Relaxed structures: In2Ga2PSb3

In In2Ga2PSb3 at 3 GPa, every P atom was replaced by N or As. Each began in the structure of In2Ga2PSb3, and the atoms and the lattice relaxed at 3 GPa within its symmetry.

In2Ga2PSb3 (Cm), at 3 GPa, relaxed in r2SCAN+D3(BJ)+SOC (our DFT code):
{"group": "Cm", "cell": {"a": 14.178, "b": 4.275, "c": 7.412, "beta": 100.07}, "sites": [["Ga", "2a", 0.0146, 0.5, 0.5026], ["Ga", "2a", 0.4946, 0.5, 0.9986], ["In", "2a", 0.2433, 0, 0.7284], ["In", "2a", 0.2481, 0.5, 0.2713], ["P", "2a", 0.1814, 0.5, 0.5633], ["Sb", "2a", 0.18, 0, 0.0589], ["Sb", "2a", 0.4415, 0, 0.8048], ["Sb", "2a", 0.4465, 0.5, 0.3222]]}

In2Ga2PSb3 (Cm), at 3 GPa, relaxed in HSE06 (our DFT code):
{"group": "Cm", "cell": {"a": 14.24, "b": 4.296, "c": 7.449, "beta": 100.06}, "sites": [["Ga", "2a", 0.0146, 0.5, 0.5027], ["Ga", "2a", 0.4948, 0.5, 0.9988], ["In", "2a", 0.2432, 0, 0.7286], ["In", "2a", 0.2479, 0.5, 0.2708], ["P", "2a", 0.1818, 0.5, 0.5631], ["Sb", "2a", 0.1802, 0, 0.059], ["Sb", "2a", 0.4414, 0, 0.8049], ["Sb", "2a", 0.4462, 0.5, 0.3221]]}

In2Ga2PSb3 (Cm), at 3 GPa, relaxed in BLYP (SIESTA):
{"group": "Cm", "cell": {"a": 14.689, "b": 4.435, "c": 7.688, "beta": 100.07}, "sites": [["Ga", "2a", 0.0142, 0.5, 0.5021], ["Ga", "2a", 0.4951, 0.5, 0.9989], ["In", "2a", 0.2435, 0, 0.73], ["In", "2a", 0.2477, 0.5, 0.2699], ["P", "2a", 0.1817, 0.5, 0.5627], ["Sb", "2a", 0.1803, 0, 0.0596], ["Sb", "2a", 0.4415, 0, 0.8053], ["Sb", "2a", 0.4459, 0.5, 0.3216]]}

In2Ga2NSb3 (Cm), at 3 GPa, relaxed in r2SCAN (our DFT code):
{"group": "Cm", "cell": {"a": 13.617, "b": 4.146, "c": 7.232, "beta": 100.97}, "sites": [["Ga", "2a", 0.039, 0.5, 0.5099], ["Ga", "2a", 0.4862, 0.5, 0.9985], ["In", "2a", 0.2303, 0, 0.6932], ["In", "2a", 0.2424, 0.5, 0.3053], ["N", "2a", 0.1829, 0.5, 0.5642], ["Sb", "2a", 0.1802, 0, 0.0564], ["Sb", "2a", 0.4388, 0, 0.7885], ["Sb", "2a", 0.4502, 0.5, 0.334]]}

In2Ga2NSb3 (Cm), at 3 GPa, relaxed in PBEsol (our DFT code):
{"group": "Cm", "cell": {"a": 13.558, "b": 4.109, "c": 7.218, "beta": 100.86}, "sites": [["Ga", "2a", 0.0396, 0.5, 0.5105], ["Ga", "2a", 0.4856, 0.5, 0.9998], ["In", "2a", 0.2304, 0, 0.6917], ["In", "2a", 0.2422, 0.5, 0.306], ["N", "2a", 0.1838, 0.5, 0.5652], ["Sb", "2a", 0.1801, 0, 0.0547], ["Sb", "2a", 0.4388, 0, 0.7872], ["Sb", "2a", 0.4495, 0.5, 0.3349]]}

In2Ga2NSb3 (Cm), at 3 GPa, relaxed in HSE06 (our DFT code):
{"group": "Cm", "cell": {"a": 13.617, "b": 4.148, "c": 7.213, "beta": 101.14}, "sites": [["Ga", "2a", 0.0395, 0.5, 0.5088], ["Ga", "2a", 0.4854, 0.5, 0.9976], ["In", "2a", 0.2308, 0, 0.6952], ["In", "2a", 0.2424, 0.5, 0.3054], ["N", "2a", 0.1835, 0.5, 0.5644], ["Sb", "2a", 0.1798, 0, 0.0576], ["Sb", "2a", 0.4387, 0, 0.787], ["Sb", "2a", 0.45, 0.5, 0.3339]]}

In2Ga2NSb3 (Cm), at 3 GPa, relaxed in BLYP (SIESTA):
{"group": "Cm", "cell": {"a": 14.053, "b": 4.283, "c": 7.488, "beta": 100.59}, "sites": [["Ga", "2a", 0.038, 0.5, 0.5078], ["Ga", "2a", 0.4869, 0.5, 0.9999], ["In", "2a", 0.2321, 0, 0.6961], ["In", "2a", 0.2416, 0.5, 0.3028], ["N", "2a", 0.182, 0.5, 0.5619], ["Sb", "2a", 0.1802, 0, 0.057], ["Sb", "2a", 0.44, 0, 0.7908], ["Sb", "2a", 0.4493, 0.5, 0.3338]]}

In2Ga2AsSb3 (Cm), at 3 GPa, relaxed in r2SCAN (our DFT code):
{"group": "Cm", "cell": {"a": 14.384, "b": 4.33, "c": 7.501, "beta": 100.04}, "sites": [["As", "2a", 0.319, 0, 0.4379], ["Ga", "2a", 0.0037, 0, 0.001], ["Ga", "2a", 0.4903, 0, 0.4983], ["In", "2a", 0.2508, 0, 0.7355], ["In", "2a", 0.2542, 0.5, 0.2646], ["Sb", "2a", 0.0542, 0, 0.6803], ["Sb", "2a", 0.0577, 0.5, 0.1918], ["Sb", "2a", 0.3201, 0.5, 0.9406]]}

In2Ga2AsSb3 (Cm), at 3 GPa, relaxed in PBEsol (our DFT code):
{"group": "Cm", "cell": {"a": 14.316, "b": 4.311, "c": 7.467, "beta": 100.05}, "sites": [["As", "2a", 0.3188, 0, 0.4375], ["Ga", "2a", 0.004, 0, 0.0011], ["Ga", "2a", 0.4905, 0, 0.4986], ["In", "2a", 0.2507, 0, 0.7354], ["In", "2a", 0.2539, 0.5, 0.2643], ["Sb", "2a", 0.0544, 0, 0.6803], ["Sb", "2a", 0.0576, 0.5, 0.1921], ["Sb", "2a", 0.3201, 0.5, 0.9407]]}

In2Ga2AsSb3 (Cm), at 3 GPa, relaxed in r2SCAN+D3(BJ)+SOC (our DFT code):
{"group": "Cm", "cell": {"a": 14.318, "b": 4.309, "c": 7.464, "beta": 100.04}, "sites": [["As", "2a", 0.319, 0, 0.4377], ["Ga", "2a", 0.0038, 0, 0.0011], ["Ga", "2a", 0.4904, 0, 0.4983], ["In", "2a", 0.2506, 0, 0.7354], ["In", "2a", 0.2541, 0.5, 0.2646], ["Sb", "2a", 0.0542, 0, 0.6803], ["Sb", "2a", 0.0577, 0.5, 0.1919], ["Sb", "2a", 0.3201, 0.5, 0.9407]]}

In2Ga2AsSb3 (Cm), at 3 GPa, relaxed in HSE06 (our DFT code):
{"group": "Cm", "cell": {"a": 14.381, "b": 4.331, "c": 7.504, "beta": 100.04}, "sites": [["As", "2a", 0.3186, 0, 0.4378], ["Ga", "2a", 0.0036, 0, 0.0009], ["Ga", "2a", 0.4905, 0, 0.4983], ["In", "2a", 0.2509, 0, 0.7359], ["In", "2a", 0.2542, 0.5, 0.2643], ["Sb", "2a", 0.0545, 0, 0.6804], ["Sb", "2a", 0.0579, 0.5, 0.1917], ["Sb", "2a", 0.3198, 0.5, 0.9406]]}

In2Ga2AsSb3 (Cm), at 3 GPa, relaxed in BLYP (SIESTA):
{"group": "Cm", "cell": {"a": 14.841, "b": 4.473, "c": 7.748, "beta": 100.04}, "sites": [["As", "2a", 0.3185, 0, 0.4382], ["Ga", "2a", 0.0032, 0, 0.0009], ["Ga", "2a", 0.4909, 0, 0.4984], ["In", "2a", 0.2511, 0, 0.7367], ["In", "2a", 0.2542, 0.5, 0.2635], ["Sb", "2a", 0.0548, 0, 0.6809], ["Sb", "2a", 0.0579, 0.5, 0.1913], ["Sb", "2a", 0.3195, 0.5, 0.9402]]}
